Relaxed structures: TaMoS2Se2

One point defect at a time was put into TaMoS2Se2: S vacancy; Se-on-Mo antisite; Cu interstitial. The perfect cell has 24 atoms. Its lattice was held, and the atoms relaxed.

A neutral S vacancy in TaMoS2Se2 (P-6m2), 24-atom cell, relaxed in PBE+D3(BJ):
{"group": "P3m1", "cell": {"a": 6.579, "c": 12.311}, "sites": [["Mo", "1a", 0, 0, 0.4997], ["Mo", "3d", 0, 0.5, 0.5001], ["S", "1a", 0, 0, 0.9032], ["S", "3d", 0, 0.5, 0.866], ["S", "3d", 0.5025, 0.005, 0.1282], ["Se", "1c", "2/3", "1/3", 0.3646], ["Se", "1c", "2/3", "1/3", 0.6352], ["Se", "3d", 0.1662, 0.3324, 0.6354], ["Se", "3d", 0.1666, 0.3332, 0.3644], ["Ta", "1c", "2/3", "1/3", 0.9966], ["Ta", "3d", 0.1824, 0.3648, 0.997]]}

A neutral Se-on-Mo antisite in TaMoS2Se2 (P-6m2), 24-atom cell, relaxed in PBE+D3(BJ):
{"group": "Amm2", "cell": {"a": 12.311, "b": 6.579, "c": 11.395}, "sites": [["Mo", "2a", 0, 0, 0.676], ["Mo", "4d", 0, 0.2402, 0.4253], ["S", "4c", 0.3719, 0, 0.1711], ["S", "4c", 0.3747, 0, 0.6705], ["S", "8f", 0.3719, 0.249, 0.42], ["Se", "2a", 0, 0, 0.1066], ["Se", "4c", 0.1342, 0, 0.3407], ["Se", "4c", 0.1349, 0, 0.8415], ["Se", "8f", 0.1437, 0.2282, 0.5885], ["Ta", "2b", 0.5, 0, 0.3368], ["Ta", "2b", 0.5, 0, 0.8397], ["Ta", "4e", 0.5, 0.2444, 0.0856]]}

A neutral Cu interstitial in TaMoS2Se2 (P-6m2), 24-atom cell, relaxed in PBE+D3(BJ):
{"group": "P3m1", "cell": {"a": 6.579, "c": 12.311}, "sites": [["Cu", "1a", 0, 0, 0.7989], ["Mo", "1b", "1/3", "2/3", 0.4966], ["Mo", "3d", 0.3402, 0.1701, 0.4942], ["S", "1b", "1/3", "2/3", 0.1416], ["S", "1b", "1/3", "2/3", 0.8798], ["S", "3d", 0.3366, 0.1683, 0.1376], ["S", "3d", 0.3443, 0.1722, 0.8853], ["Se", "1a", 0, 0, 0.3608], ["Se", "1a", 0, 0, 0.6191], ["Se", "3d", 0.0018, 0.5009, 0.3593], ["Se", "3d", 0.5006, 0.0011, 0.6321], ["Ta", "1a", 0, 0, 0.0148], ["Ta", "3d", 0.0107, 0.5053, 0.0118]]}
